Crystal record: ScTaSiGe (Pmc21)

ScTaSiGe was built from ScVSiGe (Pmc21; itself made from ZrSi by substitution) by replacing V by Ta.

Method
We optimised the atoms and lattice with plane-wave PBEsol in GPAW, keeping the symmetry. For comparison we relaxed it with the machine-learned potential SevenNet-l3i5.

Computing times, on virtual CPUs of a shared server
Method | k-points | One run
PBEsol (GPAW) | 10×7×5 | 5.4 min on 2 CPUs
SevenNet-l3i5 | n/a | under 1 s on 1 CPU
One run is the wall time to compute the 8-atom cell from scratch, at fixed geometry with those k-points, plus any analysis of its bands, orbitals and charges, which differs between methods.

The density of states is a broadened average over interpolated bands, and can be 20% or more from the value at the Fermi level itself.

Structure
The crystal is orthorhombic (Pmc21). Its primitive cell in POSCAR format:
ScTaSiGe
1.0
0 0 3.7842
-5.1501 0 0
0 -6.755 0
Si Sc Ta Ge
2 2 2 2
Direct
0 0.3988 0.0454
0 0.6012 0.5454
0.5 0.6194 0.8237
0.5 0.3806 0.3237
0 0.875 0.176
0 0.125 0.676
0.5 0.1028 0.955
0.5 0.8972 0.455

Properties
Property | PBEsol | SevenNet-l3i5
Formation energy (eV/atom) | −0.609 | −0.541
Volume per atom (Å³) | 16.46 | 17.05
Bulk modulus (GPa) | n/a | 149
Density of states at E_F (states/eV per atom) | 0.24 | n/a

It has no band gap in PBEsol, and the states at the Fermi level are mainly Ta d and Sc d.

Stability
At 0 K, SevenNet-l3i5 finds no imaginary vibration in a supercell of 64 atoms.